Tetragonal Ta4V2MnFe from first principles

This crystal was modelled from Ta2VFe (P4/mmm) by making a 2 + 2 superlattice of Fe and Ru (001) planes, then replacing Ru by Mn.

How was it computed?
VASP relaxed the cell in PBEsol, with PBE PAW potentials (V_sv, Mn_pv, Fe, Ta_pv), a 500 eV cutoff, Gaussian smearing of 0.1 eV. A copy was also relaxed with the machine-learned potential SevenNet-0.

Computing times, on virtual CPUs of a shared Intel Xeon server
Method | k-points | One run
PBEsol (VASP) | 11×11×1 | not given
r2SCAN (GPAW) | 11×11×1 | 86 min on 8 CPUs
SevenNet-0 | n/a | under 1 s on 1 CPU
PBEsol+DMFT (w2dynamics) | 12×12×2 | not given
One run is the wall time to compute the 16-atom cell from scratch, at fixed geometry with those k-points, plus any analysis of its bands, orbitals and charges, which differs between methods. DMFT's k-points and times are for primitive cells, which can have fewer atoms, and one run covers its bands and all the iterations of its loop.

The formation energy's elemental references include antiferromagnetic fcc Mn. The density of states is a broadened average over interpolated bands, and can be 20% or more from the value at the Fermi level itself. The spins were started parallel, and another order may lie lower.

Where are the atoms?
The crystal is tetragonal (P4/mmm). Its primitive cell in extended XYZ format, in Å:
16
Lattice="3.0621 0 0 0 3.0621 0 0 0 24.774" pbc="T T T"
V 1.531 1.531 24.752
V 1.531 1.531 6.193
V 1.531 1.531 12.409
V 1.531 1.531 18.58
Mn 1.531 1.531 3.087
Mn 1.531 1.531 9.3
Fe 1.531 1.531 15.497
Fe 1.531 1.531 21.664
Ta 0 0 1.575
Ta 0 0 7.797
Ta 0 0 13.987
Ta 0 0 20.156
Ta 0 0 4.59
Ta 0 0 10.812
Ta 0 0 17.005
Ta 0 0 23.174

What does the calculation predict?
Formation energy (eV/atom): PBEsol gives −0.142, SevenNet-0 gives −0.160
Spin moment per atom (μB): PBEsol gives 0.02
Volume per atom (Å³): PBEsol gives 14.52, SevenNet-0 gives 14.87
Bulk modulus (GPa): SevenNet-0 gives 224
Density of states within 0.4 eV of E_F (states/eV per atom): PBEsol gives 0.83

It has no band gap in PBEsol. OFR2 in the program VASP has no result, as it failed a test of convergence. Dynamical mean-field theory (PBEsol+DMFT in w2dynamics; U = 6.6 eV and J = 0.82 eV on Fe d; U = 6 eV and J = 0.76 eV on Mn d; U = 4.9 eV and J = 0.64 eV on V d) describes the paramagnet at 600 K. Such results depend on U and J. The paramagnet is a Fermi liquid. It has a mass enhancement of 1.3 and no large unscreened d moment.

What is known of its stability?
At 0 K, SevenNet-0 finds no imaginary vibration in a supercell of 64 atoms.